Relaxed structures: La5YAs6

One point defect at a time was put into La5YAs6: As vacancy (site 1 of 2); As vacancy (site 2 of 2); Y interstitial. The perfect cell has 36 atoms. Its lattice was held, and the atoms relaxed.

A neutral As vacancy (site 1 of 2) in La5YAs6 (C2/m), 36-atom cell, relaxed in r2SCAN:
35
Lattice="1.2523 -6.5141 7.0901 1.2523 6.5141 7.0901 -10.0311 0 7.0906" pbc="T T T"
As -2.546 0 1.828
As -3.77 -2.111 5.293
As -7.468 0 5.293
As -3.77 2.111 5.293
La -2.514 -4.338 7.087
La -2.514 4.338 7.087
La -2.589 0 7.151
As -4.99 -4.386 8.896
As -8.763 -2.123 8.904
As -1.211 -2.126 8.894
As -5.059 0 8.876
As -8.763 2.123 8.904
As -1.211 2.126 8.894
As -4.99 4.386 8.896
Y -7.405 0 10.547
La -0.037 -4.306 10.613
La -3.762 -2.18 10.647
Y 0 0 10.638
La -3.762 2.18 10.647
La -0.037 4.306 10.613
As -6.331 -2.102 12.361
As 1.224 -2.147 12.378
As -2.453 0 12.377
As -6.331 2.102 12.361
As 1.224 2.147 12.378
La -5.02 -4.317 14.166
La -8.75 -2.234 14.22
La -5.018 0 14.181
La 2.501 0 14.18
La -8.75 2.234 14.22
La -5.02 4.317 14.166
As -7.606 0 15.954
La -6.269 -2.162 17.73
Y -2.514 0 17.724
La -6.269 2.162 17.73

A neutral As vacancy (site 1 of 2) in La5YAs6 (C2/m), 36-atom cell, relaxed in PBEsol:
35
Lattice="1.2348 -6.4179 6.9886 1.2348 6.4179 6.9886 -9.8842 0 6.988" pbc="T T T"
As -2.507 0 1.799
As -3.714 -2.081 5.216
As -7.361 0 5.221
As -3.714 2.081 5.216
La -2.479 -4.268 6.984
La -2.479 4.268 6.984
La -2.55 0 7.051
As -4.976 0 8.739
As -4.918 -4.32 8.77
As -8.637 -2.093 8.778
As -1.193 -2.099 8.771
As -8.637 2.093 8.778
As -1.193 2.099 8.771
As -4.918 4.32 8.77
Y -7.282 0 10.382
La -0.041 -4.241 10.459
La -3.708 -2.145 10.493
Y -0.001 0 10.488
La -3.708 2.145 10.493
La -0.041 4.241 10.459
As -6.241 -2.07 12.181
As 1.208 -2.118 12.2
As -2.418 0 12.203
As -6.241 2.07 12.181
As 1.208 2.118 12.2
La -4.943 -4.247 13.963
La -8.618 -2.213 14.022
La -4.944 0 13.976
La 2.466 0 13.976
La -8.618 2.213 14.022
La -4.943 4.247 13.963
As -7.494 0 15.72
La -6.174 -2.128 17.477
Y -2.477 0 17.472
La -6.174 2.128 17.477

A neutral As vacancy (site 2 of 2) in La5YAs6 (C2/m), 36-atom cell, relaxed in r2SCAN:
35
Lattice="1.2523 -6.5141 7.0901 1.2523 6.5141 7.0901 -10.0311 0 7.0906" pbc="T T T"
La -1.256 -2.165 3.541
Y -5.011 -0.006 3.554
La -1.261 2.163 3.552
As -3.793 -2.123 5.287
As 0.086 -0.009 5.287
La 1.202 -2.177 7.121
La -2.503 0.005 7.081
La -6.22 2.113 7.143
La 1.25 2.187 7.082
La -2.503 4.327 7.098
As -8.725 -2.115 8.931
As -1.226 -2.121 8.895
As -5.087 -0.016 8.914
As -1.224 2.116 8.898
As -8.753 2.151 8.87
La -3.707 -2.177 10.607
Y -0.002 0.007 10.643
Y -7.595 0.109 10.552
La -3.756 2.165 10.646
La -7.519 4.35 10.641
As -6.215 -6.49 12.385
As -2.557 -4.382 12.372
As 1.224 -2.125 12.372
As -2.472 -0.018 12.38
As -6.301 2.085 12.371
As 1.242 2.138 12.38
La -4.98 0.032 14.216
La 2.494 -0.004 14.171
La -1.257 2.175 14.171
La -5.022 4.327 14.18
As -3.753 -2.133 15.966
As -7.563 0.003 15.976
As -0.062 0.005 15.981
As -3.753 2.119 15.992
La -6.303 2.123 17.7

A neutral As vacancy (site 2 of 2) in La5YAs6 (C2/m), 36-atom cell, relaxed in PBEsol:
35
Lattice="1.2348 -6.4179 6.9886 1.2348 6.4179 6.9886 -9.8842 0 6.988" pbc="T T T"
La -1.239 -2.13 3.491
Y -4.936 -0.007 3.505
La -1.244 2.13 3.499
As -3.736 -2.094 5.21
As 0.086 -0.007 5.212
La -2.471 -4.269 6.98
La 1.178 -2.148 7.022
La -2.465 0.005 6.979
La -6.126 2.083 7.044
La 1.232 2.162 6.979
La -2.465 4.256 6.996
As -8.628 2.128 8.738
As -8.594 -2.085 8.807
As -1.207 -2.09 8.769
As -5.012 -0.016 8.783
As -1.205 2.086 8.772
La -3.645 -2.146 10.45
Y -7.491 0.119 10.391
Y -0.001 0.007 10.492
La -3.697 2.13 10.494
La -7.41 4.287 10.488
As -6.125 -6.394 12.211
As -2.519 -4.317 12.194
As 1.209 -2.097 12.194
As -2.436 -0.02 12.206
As -6.206 2.052 12.192
As 1.226 2.109 12.201
La -4.901 0.032 14.017
La 2.457 -0.004 13.968
La -4.947 4.257 13.975
As -3.698 -2.105 15.738
As -7.448 0.004 15.743
As -0.059 0.005 15.749
As -3.699 2.086 15.763
La -6.211 2.083 17.444

A neutral Y interstitial in La5YAs6 (C2/m), 36-atom cell, relaxed in r2SCAN:
37
Lattice="1.2523 -6.5141 7.0901 1.2523 6.5141 7.0901 -10.0311 0 7.0906" pbc="T T T"
Y -4.614 0 3.635
As 0.069 0 5.235
La 1.237 -2.176 7.039
La 1.237 2.176 7.039
La -2.471 0 7.065
As -8.783 -2.066 8.777
As -1.217 -2.133 8.837
As -5.074 0 8.805
As -8.783 2.066 8.777
As -1.217 2.133 8.837
La -3.738 -2.172 10.54
Y -7.548 0 10.522
La -3.738 2.172 10.54
La -0.003 -4.362 10.576
Y -0.024 0 10.57
La -0.003 4.362 10.576
La -7.747 -4.052 10.654
La -7.747 4.052 10.654
As -6.307 -2.113 12.277
As 1.164 -2.144 12.334
As -2.404 0 12.258
As -6.307 2.113 12.277
As 1.164 2.144 12.334
As -2.499 -4.36 12.353
As -2.499 4.36 12.353
La -4.951 0 13.732
La -5.021 -4.333 14.101
La -1.241 -2.178 14.128
La 2.464 0 14.07
La -1.241 2.178 14.128
La -5.021 4.333 14.101
As -3.721 -2.16 15.899
As -7.623 0 15.933
As -0.005 0 15.904
As -3.721 2.16 15.899
Y -5.04 0 16.764
As -4.966 0 19.436

A neutral Y interstitial in La5YAs6 (C2/m), 36-atom cell, relaxed in PBEsol:
37
Lattice="1.2348 -6.4179 6.9886 1.2348 6.4179 6.9886 -9.8842 0 6.988" pbc="T T T"
Y -4.57 0 3.572
As 0.067 0 5.161
La 1.221 -2.157 6.927
La 1.221 2.157 6.927
La -2.438 0 6.959
As -8.657 -2.033 8.647
As -8.657 2.033 8.647
As -1.199 -2.103 8.71
As -4.997 0 8.677
As -1.199 2.103 8.71
La 0 -4.299 10.423
La -3.682 -2.132 10.401
Y -7.434 0 10.374
Y -0.021 0 10.415
La -3.682 2.132 10.401
La 0 4.299 10.423
La -7.619 -4.016 10.485
La -7.619 4.016 10.485
As -6.212 -2.084 12.101
As -2.366 0 12.094
As -6.212 2.084 12.101
As -2.459 -4.288 12.178
As 1.145 -2.112 12.151
As 1.145 2.112 12.151
As -2.459 4.288 12.178
La -4.883 0 13.573
La -4.947 -4.261 13.9
La -1.221 -2.147 13.931
La 2.429 0 13.857
La -1.221 2.147 13.931
La -4.947 4.261 13.9
As -3.656 -2.145 15.676
As -7.529 0 15.682
As 0.003 0 15.67
As -3.656 2.145 15.676
Y -4.973 0 16.526
As -4.892 0 19.178
